Relaxed structures: Al2PAs

One point defect at a time was put into Al2PAs: P-on-As antisite; P-on-Al antisite (next to 3 As and 1 P). The perfect cell has 64 atoms. Its lattice was held, and the atoms relaxed.

A neutral P-on-As antisite in Al2PAs (R3m), 64-atom cell, relaxed in PBE (GPAW):
{"group": "R3m", "cell": {"a": 15.899, "c": 19.48}, "sites": [["Al", "3a", 0, 0, 0.0008], ["Al", "3a", 0, 0, 0.5026], ["Al", "9b", 0.0004, 0.5002, 0.9971], ["Al", "9b", 0.0811, 0.1622, 0.1681], ["Al", "9b", 0.0833, 0.1667, 0.6641], ["Al", "9b", 0.1664, 0.0832, 0.8364], ["Al", "9b", 0.1665, 0.0833, 0.3307], ["Al", "9b", 0.1667, 0.3334, 0.8359], ["Al", "18c", 0.0833, 0.4162, 0.1693], ["Al", "18c", 0.0834, 0.4167, 0.6642], ["As", "9b", 0.0833, 0.1667, 0.7914], ["As", "9b", 0.1667, 0.3334, 0.458], ["As", "9b", 0.1667, 0.0834, 0.4579], ["As", "18c", 0.0001, 0.249, 0.1248], ["P", "3a", 0, 0, 0.1248], ["P", "3a", 0, 0, 0.6252], ["P", "9b", 0, 0.5, 0.6253], ["P", "9b", 0.083, 0.166, 0.2911], ["P", "9b", 0.1659, 0.083, 0.9593], ["P", "18c", 0.0833, 0.4166, 0.2919]]}

A neutral P-on-Al antisite (next to 3 As and 1 P) in Al2PAs (R3m), 64-atom cell, relaxed in PBE (GPAW):
{"group": "R3m", "cell": {"a": 15.899, "c": 19.48}, "sites": [["Al", "3a", 0, 0, 0.4974], ["Al", "9b", 0.0833, 0.1665, 0.1653], ["Al", "9b", 0.0835, 0.167, 0.6687], ["Al", "9b", 0.1663, 0.0831, 0.8291], ["Al", "9b", 0.1664, 0.0832, 0.3363], ["Al", "9b", 0.1668, 0.3336, 0.8305], ["Al", "9b", 0.1668, 0.3336, 0.3362], ["Al", "18c", 0.0001, 0.2503, 0.4974], ["Al", "18c", 0.0009, 0.2502, 0.0029], ["As", "3a", 0, 0, 0.6246], ["As", "9b", 0.0836, 0.1672, 0.2922], ["As", "9b", 0.1669, 0.3338, 0.9577], ["As", "9b", 0.1684, 0.0842, 0.9559], ["As", "18c", 0.0004, 0.2507, 0.6247], ["P", "3a", 0, 0, 0.003], ["P", "3a", 0, 0, 0.1315], ["P", "9b", 0.0835, 0.1671, 0.7913], ["P", "9b", 0.1667, 0.3334, 0.4585], ["P", "9b", 0.1669, 0.0834, 0.4589], ["P", "18c", 0.0002, 0.2498, 0.1254]]}
